Monoclinic SnPb2GeSi8 from first principles

This crystal was built from Sn3GeSi8 (Cm; itself made from Si by substitution) by replacing 66.7% of the Sn by Pb in an ordered pattern.

Method
We optimised the atoms and lattice with plane-wave PBEsol in VASP, keeping the symmetry. For comparison we relaxed it with the machine-learned potential MACE-MPA-0.

Computing times, on virtual CPUs of a shared server
Method | k-points | One run
PBEsol (VASP) | 6×6×3 | 4.1 min on 2 CPUs
MACE-MPA-0 | n/a | under 1 s on 1 CPU
One run is the wall time to compute the 12-atom cell from scratch, at fixed geometry with those k-points, plus any analysis of its bands, orbitals and charges, which differs between methods.

Structure
The crystal is monoclinic (Cm). Its primitive cell in extended XYZ format, in Å:
12
Lattice="-4.0626 0 0 2.0313 7.549 0.0106 0 -2.6915 -9.409" pbc="T T T"
Si -2.031 4.091 -7.298
Si -2.031 0.124 -6.742
Si 0 2.604 -3.737
Si -2.031 5.98 -3.384
Si 0 4.788 -2.722
Si 0 0.644 -2.452
Si -2.031 0.598 -9.049
Si 0 3.828 -8.492
Ge 0 4.451 -0.309
Sn 0 -1.243 -6.012
Pb -2.031 2.355 -5.361
Pb -2.031 0.925 -0.831

Stability
At 0 K, MACE-MPA-0 finds no imaginary vibration in a supercell of 24 atoms. In PBEsol it is unstable against its elements.

Properties
Property | PBEsol | MACE-MPA-0
Formation energy (eV/atom) | 0.247 | 0.223
Volume per atom (Å³) | 24.04 | 24.67
Bulk modulus (GPa) | n/a | 65

It has no band gap in PBEsol.